Computed properties of LiYI4 (P-1)

LiYI4 was modelled from LiYI4 (P2/m) by rearranging the Li and Y atoms into a pattern of space group P-1.

VASP relaxed the cell in r2SCAN+D3(BJ), with PBE PAW potentials (Li_sv, Y_sv, I), a 520 eV cutoff, Gaussian smearing of 0.02 eV. A copy was also relaxed with the hybrid HSE06+D3 (VASP) and rev-vdW-DF2 (VASP).

Computing times, on virtual CPUs of a shared Intel Xeon server
Method | k-points | One run
r2SCAN+D3(BJ) (VASP) | 3×3×2 | not given
r2SCAN+D3(BJ) (GPAW) | 3×3×2 | 52 min on 8 CPUs
rev-vdW-DF2 (VASP) | 3×3×2 | not given
TM (VASP) | 3×3×2 | not given
HSE06+D3 (VASP) | 2×2×1 | not given
MN12-SX (VASP) | 2×2×1 | not given
One run is the wall time to compute the 24-atom cell from scratch, at fixed geometry with those k-points, plus any analysis of its bands, orbitals and charges, which differs between methods. Semilocal runs correct the energies, forces and stresses of HSE06+D3 (VASP) for a coarse k-mesh, and a single run's time leaves them out.

Spin-orbit coupling is left out of the properties listed below, though the crystal holds I. The formation energy's elemental references include the I2 molecule. HSE06+D3 (VASP): In tests on layered crystals, this functional mostly had a layer's own lattice within 1%, but put the layers 2 to 3% too far apart. The HSE06+D3 k-mesh is coarse, which can put its gap about 0.1 eV off.

Triclinic, P-1 (No. 2), with a = 8.560 Å, b = 9.567 Å, c = 12.119 Å, α = 89.9°, β = 89.8°, γ = 63.7°
Li 2i (0.454, 0.374, 0.1300), 2i (0.811, 0.125, 0.3800)
Y 2i (0.919, 0.376, 0.1229), 2i (0.311, 0.125, 0.3729)
I 2i (0.306, 0.129, 0.1230), 2i (0.441, 0.368, 0.3715), 2i (0.808, 0.125, 0.1290), 2i (0.065, 0.622, 0.6246), 2i (0.312, 0.127, 0.6256), 2i (0.558, 0.625, 0.1213), 2i (0.181, 0.883, 0.3784), 2i (0.061, 0.622, 0.1268)

At 0 K, the machine-learned potential PET-OMat-S+D3(BJ) finds no imaginary vibration in a supercell of 48 atoms.

Method | Band gap (eV) | Formation energy (eV/atom) | Volume per atom (Å³) | Harmonic-mean electron mass (m_e)
r2SCAN+D3(BJ) | 2.79 | −1.804 | 37.06 | 1.129
HSE06+D3 | 3.50 | n/a | 38.43 | n/a
rev-vdW-DF2 | 2.30 | −1.670 | 36.58 | 1.109

In r2SCAN+D3(BJ) the gap is indirect; the valence edge is mainly I p; the conduction edge is mainly Y d.